Relaxed structures: Mg6Hf2ZrIn3

Hydrostatic pressure was applied to Mg6Hf2ZrIn3. The atoms and the lattice relaxed at each pressure.

Mg6Hf2ZrIn3 (C2/m), relaxed in r2SCAN+rVV10:
{"group": "C2/m", "cell": {"a": 10.866, "b": 6.106, "c": 7.58, "beta": 92.05}, "sites": [["Hf", "4i", 0.1663, 0.5, 0.3326], ["In", "2b", 0, 0.5, 0], ["In", "4i", 0.1672, 0, 0.3347], ["Mg", "4e", 0.25, 0.25, 0], ["Mg", "8j", 0.0836, 0.2501, 0.6661], ["Zr", "2a", 0, 0, 0]]}

Mg6Hf2ZrIn3 (C2/m), at 2 GPa, relaxed in r2SCAN:
{"group": "C2/m", "cell": {"a": 10.794, "b": 6.078, "c": 7.537, "beta": 91.93}, "sites": [["Hf", "4i", 0.1664, 0.5, 0.3326], ["In", "2b", 0, 0.5, 0], ["In", "4i", 0.1672, 0, 0.3346], ["Mg", "4e", 0.25, 0.25, 0], ["Mg", "8j", 0.0835, 0.2501, 0.6662], ["Zr", "2a", 0, 0, 0]]}

Mg6Hf2ZrIn3 (C2/m), at 2 GPa, relaxed in PBEsol:
{"group": "C2/m", "cell": {"a": 10.737, "b": 6.031, "c": 7.488, "beta": 92.13}, "sites": [["Hf", "4i", 0.1664, 0.5, 0.3327], ["In", "2b", 0, 0.5, 0], ["In", "4i", 0.1671, 0, 0.3345], ["Mg", "4e", 0.25, 0.25, 0], ["Mg", "8j", 0.0835, 0.25, 0.6663], ["Zr", "2a", 0, 0, 0]]}

Mg6Hf2ZrIn3 (C2/m), at 2 GPa, relaxed in r2SCAN+rVV10:
{"group": "C2/m", "cell": {"a": 10.763, "b": 6.06, "c": 7.515, "beta": 91.91}, "sites": [["Hf", "4i", 0.1663, 0.5, 0.3326], ["In", "2b", 0, 0.5, 0], ["In", "4i", 0.1672, 0, 0.3347], ["Mg", "4e", 0.25, 0.25, 0], ["Mg", "8j", 0.0835, 0.2501, 0.6662], ["Zr", "2a", 0, 0, 0]]}

Mg6Hf2ZrIn3 (C2/m), at 2 GPa, relaxed in HSE06:
{"group": "C2/m", "cell": {"a": 10.821, "b": 6.075, "c": 7.545, "beta": 92.17}, "sites": [["Hf", "4i", 0.1664, 0.5, 0.3331], ["In", "2b", 0, 0.5, 0], ["In", "4i", 0.167, 0, 0.3342], ["Mg", "4e", 0.25, 0.25, 0], ["Mg", "8j", 0.0834, 0.2498, 0.6666], ["Zr", "2a", 0, 0, 0]]}

Mg6Hf2ZrIn3 (C2/m), at 4 GPa, relaxed in r2SCAN:
{"group": "C2/m", "cell": {"a": 10.698, "b": 6.035, "c": 7.477, "beta": 91.79}, "sites": [["Hf", "4i", 0.1664, 0.5, 0.3326], ["In", "2b", 0, 0.5, 0], ["In", "4i", 0.1672, 0, 0.3346], ["Mg", "4e", 0.25, 0.25, 0], ["Mg", "8j", 0.0835, 0.2501, 0.6662], ["Zr", "2a", 0, 0, 0]]}

Mg6Hf2ZrIn3 (C2/m), at 4 GPa, relaxed in PBEsol:
{"group": "C2/m", "cell": {"a": 10.642, "b": 5.989, "c": 7.428, "beta": 91.98}, "sites": [["Hf", "4i", 0.1664, 0.5, 0.3327], ["In", "2b", 0, 0.5, 0], ["In", "4i", 0.1671, 0, 0.3344], ["Mg", "4e", 0.25, 0.25, 0], ["Mg", "8j", 0.0835, 0.25, 0.6664], ["Zr", "2a", 0, 0, 0]]}

Mg6Hf2ZrIn3 (C2/m), at 4 GPa, relaxed in r2SCAN+rVV10:
{"group": "C2/m", "cell": {"a": 10.67, "b": 6.017, "c": 7.456, "beta": 91.78}, "sites": [["Hf", "4i", 0.1663, 0.5, 0.3327], ["In", "2b", 0, 0.5, 0], ["In", "4i", 0.1672, 0, 0.3346], ["Mg", "4e", 0.25, 0.25, 0], ["Mg", "8j", 0.0835, 0.25, 0.6662], ["Zr", "2a", 0, 0, 0]]}

Mg6Hf2ZrIn3 (C2/m), at 4 GPa, relaxed in HSE06:
{"group": "C2/m", "cell": {"a": 10.724, "b": 6.032, "c": 7.485, "beta": 92.03}, "sites": [["Hf", "4i", 0.1664, 0.5, 0.3331], ["In", "2b", 0, 0.5, 0], ["In", "4i", 0.167, 0, 0.3342], ["Mg", "4e", 0.25, 0.25, 0], ["Mg", "8j", 0.0834, 0.2498, 0.6666], ["Zr", "2a", 0, 0, 0]]}

Mg6Hf2ZrIn3 (C2/m), at 6 GPa, relaxed in r2SCAN:
{"group": "C2/m", "cell": {"a": 10.612, "b": 5.996, "c": 7.423, "beta": 91.66}, "sites": [["Hf", "4i", 0.1663, 0.5, 0.3327], ["In", "2b", 0, 0.5, 0], ["In", "4i", 0.1671, 0, 0.3346], ["Mg", "4e", 0.25, 0.25, 0], ["Mg", "8j", 0.0835, 0.25, 0.6663], ["Zr", "2a", 0, 0, 0]]}

Mg6Hf2ZrIn3 (C2/m), at 6 GPa, relaxed in PBEsol:
{"group": "C2/m", "cell": {"a": 10.557, "b": 5.95, "c": 7.374, "beta": 91.86}, "sites": [["Hf", "4i", 0.1664, 0.5, 0.3327], ["In", "2b", 0, 0.5, 0], ["In", "4i", 0.1671, 0, 0.3344], ["Mg", "4e", 0.25, 0.25, 0], ["Mg", "8j", 0.0834, 0.25, 0.6664], ["Zr", "2a", 0, 0, 0]]}

Mg6Hf2ZrIn3 (C2/m), at 6 GPa, relaxed in r2SCAN+rVV10:
{"group": "C2/m", "cell": {"a": 10.585, "b": 5.979, "c": 7.403, "beta": 91.65}, "sites": [["Hf", "4i", 0.1663, 0.5, 0.3327], ["In", "2b", 0, 0.5, 0], ["In", "4i", 0.1671, 0, 0.3346], ["Mg", "4e", 0.25, 0.25, 0], ["Mg", "8j", 0.0835, 0.25, 0.6663], ["Zr", "2a", 0, 0, 0]]}

Mg6Hf2ZrIn3 (C2/m), at 6 GPa, relaxed in HSE06:
{"group": "C2/m", "cell": {"a": 10.637, "b": 5.993, "c": 7.43, "beta": 91.9}, "sites": [["Hf", "4i", 0.1663, 0.5, 0.3331], ["In", "2b", 0, 0.5, 0], ["In", "4i", 0.167, 0, 0.3342], ["Mg", "4e", 0.25, 0.25, 0], ["Mg", "8j", 0.0834, 0.2498, 0.6667], ["Zr", "2a", 0, 0, 0]]}

Mg6Hf2ZrIn3 (C2/m), at 8 GPa, relaxed in r2SCAN:
{"group": "C2/m", "cell": {"a": 10.533, "b": 5.96, "c": 7.373, "beta": 91.54}, "sites": [["Hf", "4i", 0.1663, 0.5, 0.3327], ["In", "2b", 0, 0.5, 0], ["In", "4i", 0.1671, 0, 0.3345], ["Mg", "4e", 0.25, 0.25, 0], ["Mg", "8j", 0.0835, 0.25, 0.6663], ["Zr", "2a", 0, 0, 0]]}

Mg6Hf2ZrIn3 (C2/m), at 8 GPa, relaxed in PBEsol:
{"group": "C2/m", "cell": {"a": 10.478, "b": 5.915, "c": 7.325, "beta": 91.75}, "sites": [["Hf", "4i", 0.1664, 0.5, 0.3328], ["In", "2b", 0, 0.5, 0], ["In", "4i", 0.1671, 0, 0.3344], ["Mg", "4e", 0.25, 0.25, 0], ["Mg", "8j", 0.0834, 0.25, 0.6664], ["Zr", "2a", 0, 0, 0]]}

Mg6Hf2ZrIn3 (C2/m), at 8 GPa, relaxed in r2SCAN+rVV10:
{"group": "C2/m", "cell": {"a": 10.507, "b": 5.944, "c": 7.354, "beta": 91.53}, "sites": [["Hf", "4i", 0.1663, 0.5, 0.3327], ["In", "2b", 0, 0.5, 0], ["In", "4i", 0.1671, 0, 0.3346], ["Mg", "4e", 0.25, 0.25, 0], ["Mg", "8j", 0.0835, 0.25, 0.6663], ["Zr", "2a", 0, 0, 0]]}

Mg6Hf2ZrIn3 (C2/m), at 8 GPa, relaxed in HSE06:
{"group": "C2/m", "cell": {"a": 10.557, "b": 5.956, "c": 7.38, "beta": 91.78}, "sites": [["Hf", "4i", 0.1663, 0.5, 0.3331], ["In", "2b", 0, 0.5, 0], ["In", "4i", 0.167, 0, 0.3341], ["Mg", "4e", 0.25, 0.25, 0], ["Mg", "8j", 0.0834, 0.2498, 0.6667], ["Zr", "2a", 0, 0, 0]]}
